Computed properties of CaMgP2Te3Se3 (P1)

This crystal was built from CaMgP2Se6 (R3) by replacing 50% of the Se by Te in an ordered pattern.

The geometry is from HSE06+D3 (VASP, 450 eV cutoff). Values from r2SCAN+D3(BJ) (VASP) and the machine-learned potential MACE-MPA-0+D3(BJ) follow a separate relaxation.

Computing times, on virtual CPUs of a shared Intel Xeon server
Method | k-points | One run
HSE06+D3 (VASP) | 3×3×3 | not given
r2SCAN+D3(BJ) (VASP) | 4×4×4 | not given
SCAN (VASP) | 4×4×4 | not given
TASK (GPAW) | 4×4×4 | 5.6 min on 6 CPUs
PBE0 (VASP) | 3×3×3 | not given
MACE-MPA-0+D3(BJ) | n/a | under 1 s on 1 CPU
One run is the wall time to compute the 10-atom cell from scratch, at fixed geometry with those k-points, plus any analysis of its bands, orbitals and charges, which differs between methods. Semilocal runs correct the energies, forces and stresses of HSE06+D3 (VASP) for a coarse k-mesh, and a single run's time leaves them out.

Spin-orbit coupling is left out of the properties listed below, though the crystal holds Te. The formation energy's elemental references include orthorhombic P. HSE06+D3 (VASP): In tests on layered crystals, this functional mostly had a layer's own lattice within 1%, but put the layers 2 to 3% too far apart. The HSE06+D3 k-mesh is coarse, which can put its gap about 0.05 eV off.

Property | HSE06+D3 | r2SCAN+D3(BJ) | MACE-MPA-0+D3(BJ)
Band gap (eV) | 2.28 | 1.74 | n/a
Formation energy (eV/atom) | n/a | −0.695 | −0.590
Volume per atom (Å³) | 29.17 | 28.51 | 27.54
Bulk modulus (GPa) | n/a | n/a | 22

In HSE06+D3 the gap is nearly direct. PBE0 typically makes a semiconductor's gap 0.5 eV too wide. The hybrid PBE0 in the program VASP disagrees on the band gap, giving 2.95 eV.

At 0 K, MACE-MPA-0+D3(BJ) finds no imaginary vibration in a supercell of 80 atoms. Its HSE06+D3 energy of mixing from CaMgP2Se6 and CaMgP2Te6 in the R3 structure is +8 meV/atom.

The crystal is triclinic (P1). Its primitive cell in extended XYZ format, in Å:
10
Lattice="3.3505 1.9137 7.1507 -3.3892 1.8684 7.1842 -0.0584 -4.1223 7.2678" pbc="T T T"
Mg -0.1 -0.161 14.279
P -0.064 -0.157 8.268
P 0.047 -0.134 6.033
Ca 0.028 -0.013 0.186
Te 0.762 1.973 9.092
Te 2.19 -0.187 12.427
Te -1.123 -2.261 12.48
Se 1.212 -1.84 8.896
Se -2.157 -0.406 8.887
Se -1.214 1.717 12.682